Li5Cr4MnO10 (R-3m)

The starting structure is that of Li5FeNi4O10 (R-3m), with Ni replaced by Cr, and Fe replaced by Mn.

Method
VASP relaxed the atoms and the lattice in PBE+U, with PBE PAW potentials (Li_sv, O, Cr_pv, Mn_pv), a 520 eV cutoff, Gaussian smearing of 0.05 eV, U = 3.7 eV on Cr d, U = 3.9 eV on Mn d and 9×9×9 k-points along the computed cell's own vectors. r2SCAN was run once at that geometry, with no U, from the same starting spins. Its potential for Cr has the 3p shell in the core. The spins are collinear and spin–orbit coupling is left out, so no moment has an orbital part. An atom's moment is the part within a sphere round it, so the atoms' moments needn't add up to the cell's. In a test, such moments on V to Ni lay typically 0.2 to 0.4 μB from measured ordered moments. In a test, a search of spin orders like the one below ended with antiparallel spins for three in four known antiferromagnets, and with parallel ones for seven in eight ferromagnets.

Computing times, on virtual CPUs of a shared server
Method | k-points | Work | Runs | Total CPU time
PBE+U (VASP) | 9×9×9 | 1 cell of 20 atoms, relaxed | 6 | 44 h
r2SCAN (VASP) | 9×9×9 | 1 cell of 20 atoms, fixed geometry | 1 | 11 h
A total includes any relaxation, mostly from another method's geometry, and further runs for band edges, spin states, other properties or references, whose cells and meshes can differ.

A machine-learned potential finds that the relaxed structure, once disturbed, distorts and gains about 11 meV per atom or more. In a metal, r2SCAN tends to overstate moments. The PBE+U formation energy is against the pure elements, each relaxed by the same method but with no U on Cr or Mn. It includes the fitted corrections of Wang et al. (2021) that the Materials Project uses: −0.687 eV for each O, −1.999 eV for each Cr and −1.668 eV for each Mn. In a test on known compounds, such values lay typically 0.05 eV per atom from measured enthalpies, and over 0.18 in one case of ten. It doesn't show whether the crystal is stable against other compounds.

Results
Property | Method and value
Net spin moment of the 20-atom cell | PBE+U gives 16.00 μB, r2SCAN gives 16.00 μB
Formation energy | PBE+U gives −2.336 eV/atom
Volume | PBE+U gives 9.31 Å³ per atom

In PBE+U the state given has parallel spins, and no gap or one of under 0.1 eV. Its spins started with sizes of 4 μB on Cr and 5 μB on Mn. The crystal was first relaxed from a start with parallel spins, and two other patterns of signs were then tried at that geometry. The first state is the one given. The nearest other had antiparallel spins that don't cancel, with a net moment of 4.00 μB for this cell, and lay within 1 meV per atom of Cr or Mn of it, above or below. So small a difference leaves the true order open. The relaxation kept the symmetry of the atoms and their starting spins. Any distortions of under 0.02 Å were then averaged out.

Structure
The crystal is trigonal (R-3m). Its 20-atom cell in JSON:
{"lattice_angstrom": [[-2.9775, 0.0, 0.0], [1.4888, -2.5786, 0.0], [1.4888, 0.8595, 24.2549]], "species": ["Li", "Li", "Li", "Li", "Li", "O", "O", "O", "O", "O", "O", "O", "O", "O", "O", "Cr", "Cr", "Cr", "Cr", "Mn"], "fractional": [[0.401, 0.2005, 0.6015], [0.2005, 0.6003, 0.8008], [0.7995, 0.3997, 0.1992], [0.599, 0.7995, 0.3985], [0.0, 0.0, 0.0], [0.7031, 0.3516, 0.0547], [0.1043, 0.5521, 0.6564], [0.3025, 0.1512, 0.4537], [0.4974, 0.2487, 0.7462], [0.8957, 0.4479, 0.3436], [0.5026, 0.7513, 0.2538], [0.9037, 0.9519, 0.8556], [0.0963, 0.0481, 0.1444], [0.6975, 0.8488, 0.5463], [0.2969, 0.6484, 0.9453], [0.1992, 0.0996, 0.2988], [0.6003, 0.3001, 0.9004], [0.3997, 0.6999, 0.0996], [0.8008, 0.9004, 0.7012], [0.0, 0.5, 0.5]]}

Spin moments in μB, in the same order of atoms:
PBE+U: 0.00 0.00 0.00 0.00 0.00 −0.02 −0.02 −0.07 −0.02 −0.02 −0.02 −0.02 −0.02 −0.07 −0.02 2.96 2.96 2.96 2.96 4.03
r2SCAN: 0.00 0.00 0.00 0.00 0.00 0.01 0.02 0.02 0.02 0.02 0.02 0.02 0.02 0.02 0.01 2.90 2.90 2.90 2.90 3.82